Relaxed structures: Al2AsSb

Films of Al2AsSb with (11-20) faces were cut to different thicknesses. Each has the bulk's composition, and bare surfaces. Indices refer to the conventional cell of the ordered crystal (R3m). The in-plane lattice was held at the bulk's, and all atoms relaxed.

The (11-20) surface of Al2AsSb (R3m), 4.2 Å film, relaxed in r2SCAN (VASP):
8
Lattice="7.2797 0 0 -2.4141 6.8479 0 0 0 15.094" pbc="T T F"
Sb 1.42 6.71 6.1
As -1.008 3.286 6.436
Al 5.921 1.027 7.272
Al 0.975 4.385 7.302
Al 2.182 0.961 7.793
Al 4.714 4.451 7.822
As -2.215 6.71 8.658
Sb 2.627 3.286 8.994

The (11-20) surface of Al2AsSb (R3m), 6.3 Å film, relaxed in r2SCAN (VASP):
12
Lattice="7.2797 0 0 -2.4141 6.8479 0 0 0 17.1881" pbc="T T F"
Sb 3.617 0.051 6.141
As 6.071 3.399 6.398
Al 0.954 4.377 6.864
Al 5.955 1.029 6.977
Al 2.565 0.63 8.594
Sb 2.629 3.298 8.594
Al 5.166 4.173 8.594
As -2.244 6.716 8.594
Al 5.955 1.029 10.211
Al 0.954 4.377 10.324
As 6.071 3.399 10.79
Sb 3.617 0.051 11.047

The (11-20) surface of Al2AsSb (R3m), 8.4 Å film, relaxed in r2SCAN (VASP):
16
Lattice="7.2797 0 0 -2.4141 6.8479 0 0 0 19.2821" pbc="T T F"
Sb 3.63 0.042 6.034
As 6.061 3.409 6.462
Al 0.915 4.441 6.972
Al 5.872 1.05 7.086
Al 2.47 0.697 8.367
Al 5.09 4.235 8.563
As -2.291 6.76 8.621
Sb 2.562 3.334 8.683
Sb 1.355 6.758 10.599
Al 6.297 0.811 10.72
As -1.084 3.336 10.661
Al 1.263 4.121 10.915
Al 4.664 4.474 12.196
Al 2.122 1.017 12.31
As 4.854 6.832 12.821
Sb 2.423 3.466 13.248

The (11-20) surface of Al2AsSb (R3m), 10.5 Å film, relaxed in r2SCAN (VASP):
20
Lattice="7.2797 0 0 -2.4141 6.8479 0 0 0 21.3762" pbc="T T F"
Sb 3.595 0.082 6.074
As 6.023 3.421 6.474
Al 0.883 4.454 6.909
Al 5.854 1.066 7.102
Al 2.46 0.712 8.435
Sb 2.559 3.348 8.559
Al 5.071 4.241 8.595
As -2.301 6.764 8.641
Al 6.273 0.835 10.688
As -1.137 3.366 10.688
Al 1.201 4.16 10.688
Sb 1.301 6.807 10.688
As -2.301 6.764 12.736
Sb 2.559 3.348 12.817
Al 5.071 4.241 12.781
Al 2.46 0.712 12.941
Al 5.854 1.066 14.274
Al 0.883 4.454 14.468
As 6.023 3.421 14.902
Sb 3.595 0.082 15.302
